Relaxed structures: IrO2

In IrO2, every O atom was replaced by S or Se. Each began in the structure of IrO2, and the atoms and the lattice relaxed within its symmetry.

IrS2 (R-3m), unstable to distortion according to a learned potential, relaxed in r2SCAN+D3(BJ) (VASP):
{"group": "R-3m", "cell": {"a": 3.5, "c": 15.775}, "sites": [["Ir", "3a", 0, 0, 0], ["S", "6c", 0, 0, 0.2554]]}

IrS2 (R-3m), unstable to distortion according to a learned potential, relaxed in rev-vdW-DF2 (VASP):
{"group": "R-3m", "cell": {"a": 3.514, "c": 15.785}, "sites": [["Ir", "3a", 0, 0, 0], ["S", "6c", 0, 0, 0.2548]]}

IrS2 (R-3m), unstable to distortion according to a learned potential, relaxed in LDA (SIESTA):
{"group": "R-3m", "cell": {"a": 3.452, "c": 15.305}, "sites": [["Ir", "3a", 0, 0, 0], ["S", "6c", 0, 0, 0.2519]]}

IrSe2 (R-3m), unstable to distortion according to a learned potential, relaxed in r2SCAN+D3(BJ) (VASP):
{"group": "R-3m", "cell": {"a": 3.638, "c": 16.563}, "sites": [["Ir", "3a", 0, 0, 0], ["Se", "6c", 0, 0, 0.2529]]}

IrSe2 (R-3m), unstable to distortion according to a learned potential, relaxed in rev-vdW-DF2 (VASP):
{"group": "R-3m", "cell": {"a": 3.656, "c": 16.599}, "sites": [["Ir", "3a", 0, 0, 0], ["Se", "6c", 0, 0, 0.2521]]}

IrSe2 (R-3m), unstable to distortion according to a learned potential, relaxed in LDA (SIESTA):
{"group": "R-3m", "cell": {"a": 3.592, "c": 16.336}, "sites": [["Ir", "3a", 0, 0, 0], ["Se", "6c", 0, 0, 0.249]]}
